Relaxed structures: GeS2

In GeS2, one Ge atom in 10 was replaced by Mg, Pd or Ir. All runs used one cell of 30 atoms, in which the atoms and the lattice relaxed.

Mg substituting for Ge in GeS2 (I-42d), 1 in 10, spin-polarized, relaxed in r2SCAN:
{"group": "I-4", "cell": {"a": 12.443, "c": 9.348}, "sites": [["Ge", "2c", 0, 0.5, 0.25], ["Ge", "8g", 0.1023, 0.6994, 0.5038], ["Ge", "8g", 0.1067, 0.203, 0.7422], ["Mg", "2a", 0, 0, 0], ["S", "8g", 0.0404, 0.3532, 0.3759], ["S", "8g", 0.0429, 0.843, 0.6235], ["S", "8g", 0.0576, 0.3486, 0.8671], ["S", "8g", 0.0646, 0.8433, 0.1318], ["S", "8g", 0.2486, 0.749, 0.8909]]}

Mg substituting for Ge in GeS2 (I-42d), 1 in 10, spin-polarized, relaxed in PBEsol:
{"group": "I-4", "cell": {"a": 12.125, "c": 9.382}, "sites": [["Ge", "2c", 0, 0.5, 0.25], ["Ge", "8g", 0.1026, 0.6998, 0.5037], ["Ge", "8g", 0.1068, 0.2027, 0.744], ["Mg", "2a", 0, 0, 0], ["S", "8g", 0.045, 0.8484, 0.624], ["S", "8g", 0.0456, 0.3503, 0.3759], ["S", "8g", 0.0526, 0.3518, 0.8674], ["S", "8g", 0.0628, 0.8368, 0.1298], ["S", "8g", 0.2431, 0.7512, 0.8901]]}

Mg substituting for Ge in GeS2 (I-42d), 1 in 10, spin-polarized, relaxed in r2SCAN+rVV10:
{"group": "I-4", "cell": {"a": 12.089, "c": 9.465}, "sites": [["Ge", "2c", 0, 0.5, 0.25], ["Ge", "8g", 0.1025, 0.6991, 0.5034], ["Ge", "8g", 0.1067, 0.2022, 0.7434], ["Mg", "2a", 0, 0, 0], ["S", "8g", 0.0453, 0.8472, 0.6239], ["S", "8g", 0.0454, 0.3516, 0.377], ["S", "8g", 0.0528, 0.3496, 0.8688], ["S", "8g", 0.0606, 0.8388, 0.1334], ["S", "8g", 0.2445, 0.7515, 0.8887]]}

Pd substituting for Ge in GeS2 (I-42d), 1 in 10, spin-polarized, relaxed in r2SCAN:
{"group": "I-4", "cell": {"a": 12.914, "c": 8.734}, "sites": [["Ge", "2c", 0, 0.5, 0.25], ["Ge", "8g", 0.0956, 0.7025, 0.5019], ["Ge", "8g", 0.1035, 0.2021, 0.7561], ["Pd", "2a", 0, 0, 0], ["S", "8g", 0.0407, 0.8417, 0.6304], ["S", "8g", 0.0421, 0.3545, 0.3734], ["S", "8g", 0.0633, 0.3512, 0.8696], ["S", "8g", 0.0685, 0.8512, 0.0993], ["S", "8g", 0.2376, 0.754, 0.3786]]}

Pd substituting for Ge in GeS2 (I-42d), 1 in 10, spin-polarized, relaxed in PBEsol:
{"group": "I-4", "cell": {"a": 12.698, "c": 8.689}, "sites": [["Ge", "2c", 0, 0.5, 0.25], ["Ge", "8g", 0.0952, 0.7031, 0.5019], ["Ge", "8g", 0.1035, 0.2023, 0.7581], ["Pd", "2a", 0, 0, 0], ["S", "8g", 0.0424, 0.846, 0.6315], ["S", "8g", 0.0461, 0.3521, 0.3724], ["S", "8g", 0.0598, 0.3547, 0.8691], ["S", "8g", 0.0697, 0.8473, 0.0913], ["S", "8g", 0.2414, 0.7523, 0.3787]]}

Pd substituting for Ge in GeS2 (I-42d), 1 in 10, spin-polarized, relaxed in r2SCAN+rVV10:
{"group": "I-4", "cell": {"a": 12.622, "c": 8.785}, "sites": [["Ge", "2c", 0, 0.5, 0.25], ["Ge", "8g", 0.0959, 0.703, 0.5022], ["Ge", "8g", 0.1034, 0.2012, 0.7566], ["Pd", "2a", 0, 0, 0], ["S", "8g", 0.0432, 0.8458, 0.6316], ["S", "8g", 0.0455, 0.3523, 0.3733], ["S", "8g", 0.0596, 0.3523, 0.8711], ["S", "8g", 0.0654, 0.8467, 0.1009], ["S", "8g", 0.2414, 0.7528, 0.3786]]}

Ir substituting for Ge in GeS2 (I-42d), 1 in 10, spin-polarized, relaxed in r2SCAN:
{"group": "I-4", "cell": {"a": 12.797, "c": 8.896}, "sites": [["Ge", "2c", 0, 0.5, 0.25], ["Ge", "8g", 0.0979, 0.7011, 0.5013], ["Ge", "8g", 0.103, 0.2028, 0.7512], ["Ir", "2a", 0, 0, 0], ["S", "8g", 0.0413, 0.3539, 0.3731], ["S", "8g", 0.0426, 0.8412, 0.6276], ["S", "8g", 0.0608, 0.3495, 0.8715], ["S", "8g", 0.0628, 0.8563, 0.1098], ["S", "8g", 0.2408, 0.7531, 0.3794]]}

Ir substituting for Ge in GeS2 (I-42d), 1 in 10, spin-polarized, relaxed in PBEsol:
{"group": "I-4", "cell": {"a": 12.57, "c": 8.888}, "sites": [["Ge", "2c", 0, 0.5, 0.25], ["Ge", "8g", 0.0978, 0.7014, 0.5015], ["Ge", "8g", 0.1034, 0.2033, 0.7515], ["Ir", "2a", 0, 0, 0], ["S", "8g", 0.0444, 0.8451, 0.6285], ["S", "8g", 0.0449, 0.3513, 0.3721], ["S", "8g", 0.0568, 0.3523, 0.8713], ["S", "8g", 0.0619, 0.8528, 0.1071], ["S", "8g", 0.2454, 0.7512, 0.3809]]}

Ir substituting for Ge in GeS2 (I-42d), 1 in 10, spin-polarized, relaxed in r2SCAN+rVV10:
{"group": "I-4", "cell": {"a": 12.494, "c": 8.964}, "sites": [["Ge", "2c", 0, 0.5, 0.25], ["Ge", "8g", 0.0979, 0.7015, 0.5016], ["Ge", "8g", 0.1032, 0.2023, 0.7516], ["Ir", "2a", 0, 0, 0], ["S", "8g", 0.0448, 0.8452, 0.6288], ["S", "8g", 0.0449, 0.3516, 0.3729], ["S", "8g", 0.057, 0.3509, 0.8726], ["S", "8g", 0.0603, 0.8519, 0.1105], ["S", "8g", 0.2447, 0.7516, 0.3796]]}
